Relaxed structures: Cd2Zn4S3Te3

One point defect at a time was put into Cd2Zn4S3Te3: S vacancy (next to 4 Zn); S vacancy (next to 1 Cd and 3 Zn); Te vacancy (site 3 of 3). The perfect cell has 48 atoms. Its lattice was held, and the atoms relaxed.

A neutral S vacancy (next to 4 Zn) in Cd2Zn4S3Te3 (P3m1), 48-atom cell, relaxed in r2SCAN:
47
Lattice="4.1708 -7.224 0 -8.3416 0 0 0 0 -20.6409" pbc="T T T"
Cd -4.123 -7.198 -20.403
Cd -0.012 -7.211 -20.367
Cd -6.223 -3.595 -20.444
Cd -2.076 -3.634 -20.367
S -4.115 -7.195 -17.879
S -6.195 -3.579 -17.909
S 0.054 -7.185 -17.843
S -2.021 -3.589 -17.843
Zn -4.121 -4.787 -17.232
Zn 0.086 -4.769 -17.184
Zn -6.204 -1.18 -17.232
Zn -2.023 -1.171 -17.209
Te -4.082 -4.78 -14.604
Te -2.004 -1.16 -14.56
Te -6.178 -1.149 -14.604
Te 0.158 -4.727 -14.527
Zn -1.959 -5.949 -13.672
Zn -4.107 -2.374 -13.622
Zn 2.225 -5.996 -13.512
Zn 0.094 -2.304 -13.512
Te -1.908 -5.921 -11.069
Te -4.164 -2.407 -11.004
Te 2.361 -6.061 -10.864
Te 0.105 -2.153 -10.864
Zn 0.15 -7.193 -10.119
Zn -1.981 -3.502 -10.119
Zn 2.034 -3.644 -10.031
Zn -3.783 -7.004 -9.48
S -2.186 -3.646 -7.777
S -4.248 -0.074 -7.777
S 1.935 -3.702 -7.665
Zn -2.643 -6.345 -7.393
Zn 1.464 -5.837 -6.954
Zn -0.149 -3.041 -6.955
Zn -3.882 -2.244 -7.003
S -2.267 -6.128 -4.996
S -4.265 -2.465 -4.751
S 1.938 -6.106 -4.733
S -0.146 -2.497 -4.733
Cd -4.26 -4.909 -3.976
Cd -6.379 -1.24 -3.976
Cd -0.237 -4.956 -3.892
Cd -2.218 -1.283 -3.808
Te -4.147 -4.812 -1.148
Te -0.001 -4.82 -1.1
Te -6.24 -1.189 -1.148
Te -2.076 -1.202 -1.02

A neutral S vacancy (next to 1 Cd and 3 Zn) in Cd2Zn4S3Te3 (P3m1), 48-atom cell, relaxed in r2SCAN:
47
Lattice="4.1708 -7.224 0 -8.3416 0 0 0 0 -20.6409" pbc="T T T"
Cd -6.258 -3.403 -20.553
Cd -4.353 -0.105 -20.555
Cd -2.083 -3.614 -20.525
Cd 3.664 -6.934 -19.405
S 0 -7.221 -17.954
S -2.081 -3.614 -17.954
S 2.084 -3.613 -17.953
Zn -4.2 -4.813 -17.458
Zn -2.096 -1.173 -17.461
Zn -0.07 -4.778 -17.255
Zn -5.69 -1.53 -17.107
Te -4.128 -4.87 -14.756
Te -2.017 -1.213 -14.758
Te 0.05 -4.845 -14.633
Te -6.218 -1.226 -14.594
Zn 2.154 -6.06 -13.675
Zn -2.054 -6.005 -13.654
Zn -4.081 -2.459 -13.708
Zn 0.002 -2.442 -13.655
Te -4.132 -2.431 -11.059
Te -2.066 -6.027 -11.024
Te 2.103 -6.03 -11.042
Te 0.015 -2.421 -11.024
Zn -6.225 -3.616 -10.013
Zn -2.069 -3.621 -9.978
Zn -8.329 -0.007 -10.017
Zn -4.151 -0.025 -10.013
S -6.245 -3.608 -7.672
S -8.34 -0.001 -7.687
S -4.169 -0.012 -7.671
S -2.089 -3.61 -7.645
Zn -2.096 -6.032 -7.008
Zn 2.096 -6.026 -7.023
Zn -4.178 -2.404 -6.957
Zn 0.005 -2.393 -7.008
S -2.12 -6.035 -4.685
S 2.08 -6.017 -4.701
S -0.005 -2.371 -4.685
S -4.192 -2.398 -4.606
Cd -0.03 -4.799 -3.9
Cd -4.19 -4.829 -3.752
Cd -2.086 -1.182 -3.753
Cd -6.275 -1.194 -3.675
Te 0.034 -4.835 -1.106
Te -4.24 -4.938 -0.898
Te -2.015 -1.084 -0.901
Te -6.728 -0.932 -0.885

A neutral S vacancy (next to 1 Cd and 3 Zn) in Cd2Zn4S3Te3 (P3m1), 48-atom cell, relaxed in PBEsol:
47
Lattice="4.1342 -7.1606 0 -8.2683 0 0 0 0 -20.4904" pbc="T T T"
Cd -2.009 -3.612 -20.384
Cd -6.167 -3.33 -20.411
Cd -4.334 -0.155 -20.411
Cd 3.589 -6.845 -19.227
S -0.01 -7.15 -17.843
S -2.066 -3.579 -17.839
S 2.054 -3.575 -17.843
Zn -4.164 -4.757 -17.35
Zn -2.092 -1.17 -17.352
Zn -0.064 -4.737 -17.153
Zn -5.65 -1.51 -16.979
Te -4.097 -4.824 -14.666
Te -2.005 -1.2 -14.666
Te 0.051 -4.802 -14.541
Te -6.17 -1.211 -14.479
Zn 2.135 -6.006 -13.578
Zn -2.039 -5.941 -13.557
Zn -4.046 -2.437 -13.613
Zn -0.008 -2.422 -13.557
Te 2.083 -5.976 -10.964
Te -4.096 -2.409 -10.982
Te -2.05 -5.971 -10.945
Te 0.012 -2.4 -10.945
Zn -6.171 -3.583 -9.936
Zn -2.054 -3.588 -9.898
Zn -8.257 -0.007 -9.94
Zn -4.116 -0.025 -9.936
S -6.191 -3.576 -7.606
S -2.072 -3.579 -7.578
S -4.133 -0.013 -7.606
S 0.001 -0.001 -7.621
Zn -2.077 -5.978 -6.957
Zn 2.076 -5.973 -6.97
Zn 0.004 -2.375 -6.957
Zn -4.14 -2.385 -6.902
S 2.055 -5.962 -4.654
S -2.102 -5.982 -4.64
S -4.145 -2.382 -4.556
S -0.006 -2.352 -4.641
Cd -0.037 -4.754 -3.854
Cd -4.156 -4.795 -3.715
Cd -6.212 -1.189 -3.66
Cd -2.062 -1.166 -3.717
Te 0.101 -4.832 -1.086
Te -4.181 -4.909 -0.876
Te -1.973 -1.083 -0.878
Te -6.721 -0.894 -0.905

A neutral Te vacancy (site 3 of 3) in Cd2Zn4S3Te3 (P3m1), 48-atom cell, relaxed in r2SCAN:
{"group": "P3m1", "cell": {"a": 8.342, "c": 20.641}, "sites": [["Cd", "1a", 0, 0, 0.1888], ["Cd", "1b", "1/3", "2/3", 0.9862], ["Cd", "3d", 0.3335, 0.1667, 0.9856], ["Cd", "3d", 0.5, 0.0001, 0.1873], ["S", "1b", "1/3", "2/3", 0.3758], ["S", "1b", "1/3", "2/3", 0.8639], ["S", "1c", "2/3", "1/3", 0.228], ["S", "3d", 0.1673, 0.3346, 0.229], ["S", "3d", 0.3277, 0.1639, 0.8619], ["S", "3d", 0.334, 0.167, 0.371], ["Te", "1a", 0, 0, 0.0507], ["Te", "1c", "2/3", "1/3", 0.5338], ["Te", "3d", 0.0089, 0.5045, 0.702], ["Te", "3d", 0.1635, 0.3271, 0.5348], ["Te", "3d", 0.5002, 0.0005, 0.0501], ["Zn", "1a", 0, 0, 0.8534], ["Zn", "1b", "1/3", "2/3", 0.4911], ["Zn", "1c", "2/3", "1/3", 0.3413], ["Zn", "1c", "2/3", "1/3", 0.6639], ["Zn", "3d", 0.0087, 0.5043, 0.8278], ["Zn", "3d", 0.1288, 0.2575, 0.6625], ["Zn", "3d", 0.1675, 0.335, 0.3425], ["Zn", "3d", 0.3346, 0.1673, 0.4842]]}

A neutral Te vacancy (site 3 of 3) in Cd2Zn4S3Te3 (P3m1), 48-atom cell, relaxed in PBEsol:
{"group": "P3m1", "cell": {"a": 8.268, "c": 20.49}, "sites": [["Cd", "1a", 0, 0, 0.1888], ["Cd", "1b", "1/3", "2/3", 0.9857], ["Cd", "3d", 0.3331, 0.1666, 0.9848], ["Cd", "3d", 0.5, 0.0001, 0.1871], ["S", "1b", "1/3", "2/3", 0.3762], ["S", "1b", "1/3", "2/3", 0.8638], ["S", "1c", "2/3", "1/3", 0.2276], ["S", "3d", 0.1674, 0.3348, 0.2288], ["S", "3d", 0.3292, 0.1646, 0.8616], ["S", "3d", 0.3339, 0.167, 0.3707], ["Te", "1a", 0, 0, 0.0508], ["Te", "1c", "2/3", "1/3", 0.5342], ["Te", "3d", 0.0108, 0.5054, 0.7016], ["Te", "3d", 0.1632, 0.3263, 0.5355], ["Te", "3d", 0.5004, 0.0007, 0.05], ["Zn", "1a", 0, 0, 0.8536], ["Zn", "1b", "1/3", "2/3", 0.4919], ["Zn", "1c", "2/3", "1/3", 0.3414], ["Zn", "1c", "2/3", "1/3", 0.6643], ["Zn", "3d", 0.0079, 0.504, 0.828], ["Zn", "3d", 0.1271, 0.2542, 0.6632], ["Zn", "3d", 0.1676, 0.3352, 0.3428], ["Zn", "3d", 0.3348, 0.1674, 0.484]]}
